Relaxed structures: LaGa2

The outermost plane of Ga on both faces of a (11-20) film of LaGa2 was replaced by Si, Cu or Ge. The film has 12 atoms in its cell. They relaxed, at the in-plane lattice that an earlier step gave it.

A (11-20) film of LaGa2, about 8 Å thick, relaxed in PBEsol (VASP):
12
Lattice="4.3676 0 0 0 7.4403 0 0 0 19.4098" pbc="T T F"
Ga 2.184 1.247 6.466
Ga 2.184 6.193 6.466
La 0 3.72 6.565
Ga 2.184 2.488 8.636
Ga 2.184 4.952 8.636
La 0 0 8.662
La 0 3.72 10.748
Ga 2.184 1.232 10.773
Ga 2.184 6.208 10.773
La 0 0 12.845
Ga 2.184 2.473 12.944
Ga 2.184 4.968 12.944

A (11-20) film of LaGa2, about 8 Å thick, with Si for the outermost Ga, relaxed in PBEsol (VASP):
12
Lattice="4.3676 0 0 0 7.4403 0 0 0 19.5481" pbc="T T F"
Si 2.184 1.229 6.606
La 0 3.72 6.596
Si 2.184 6.211 6.606
La 0 0 8.588
Ga 2.184 2.466 8.694
Ga 2.184 4.974 8.694
Ga 2.184 1.254 10.854
Ga 2.184 6.186 10.854
La 0 3.72 10.96
Si 2.184 2.491 12.942
Si 2.184 4.95 12.942
La 0 0 12.952

A (11-20) film of LaGa2, about 8 Å thick, with Si for the outermost Ga, relaxed in PBE (CP2K):
12
Lattice="4.3676 0 0 0 7.4403 0 0 0 19.5481" pbc="T T F"
Si 2.184 1.227 6.516
La 0 3.72 6.493
Si 2.184 6.213 6.516
La 0 0 8.573
Ga 2.184 2.45 8.648
Ga 2.184 4.99 8.648
Ga 2.184 1.27 10.9
Ga 2.184 6.17 10.9
La 0 3.72 10.975
Si 2.184 2.493 13.032
Si 2.184 4.948 13.032
La 0 0 13.055

A (11-20) film of LaGa2, about 8 Å thick, with Cu for the outermost Ga, relaxed in PBEsol (VASP):
12
Lattice="4.3676 0 0 0 7.4403 0 0 0 19.5481" pbc="T T F"
Cu 2.184 1.178 6.72
Cu 2.184 6.263 6.72
La 0 3.72 6.86
La 0 0 8.676
Ga 2.184 2.481 8.71
Ga 2.184 4.959 8.71
Ga 2.184 1.239 10.838
Ga 2.184 6.201 10.838
La 0 3.72 10.872
La 0 0 12.688
Cu 2.184 2.543 12.828
Cu 2.184 4.898 12.828

A (11-20) film of LaGa2, about 8 Å thick, with Cu for the outermost Ga, relaxed in PBE (CP2K):
12
Lattice="4.3676 0 0 0 7.4403 0 0 0 19.5481" pbc="T T F"
Cu 2.184 1.199 6.591
Cu 2.184 6.242 6.591
La 0 3.72 6.783
La 0 0 8.656
Ga 2.184 2.462 8.689
Ga 2.184 4.978 8.689
Ga 2.184 1.258 10.859
La 0 3.72 10.892
Ga 2.184 6.182 10.859
La 0 0 12.765
Cu 2.184 2.522 12.957
Cu 2.184 4.919 12.957

A (11-20) film of LaGa2, about 8 Å thick, with Ge for the outermost Ga, relaxed in PBEsol (VASP):
12
Lattice="4.3676 0 0 0 7.4403 0 0 0 19.5481" pbc="T T F"
Ge 2.184 1.302 6.514
Ge 2.184 6.139 6.514
La 0 3.72 6.58
La 0 0 8.574
Ga 2.184 2.476 8.709
Ga 2.184 4.964 8.709
Ga 2.184 1.244 10.839
Ga 2.184 6.196 10.839
La 0 3.72 10.975
La 0 0 12.968
Ge 2.184 2.419 13.034
Ge 2.184 5.022 13.034

A (11-20) film of LaGa2, about 8 Å thick, with Ge for the outermost Ga, relaxed in PBE (CP2K):
12
Lattice="4.3676 0 0 0 7.4403 0 0 0 19.5481" pbc="T T F"
Ge 2.184 1.314 6.431
Ge 2.184 6.126 6.431
La 0 3.72 6.507
La 0 0 8.566
Ga 2.184 2.462 8.69
Ga 2.184 4.978 8.69
Ga 2.184 1.258 10.858
Ga 2.184 6.182 10.858
La 0 3.72 10.982
La 0 0 13.041
Ge 2.184 2.406 13.117
Ge 2.184 5.034 13.117
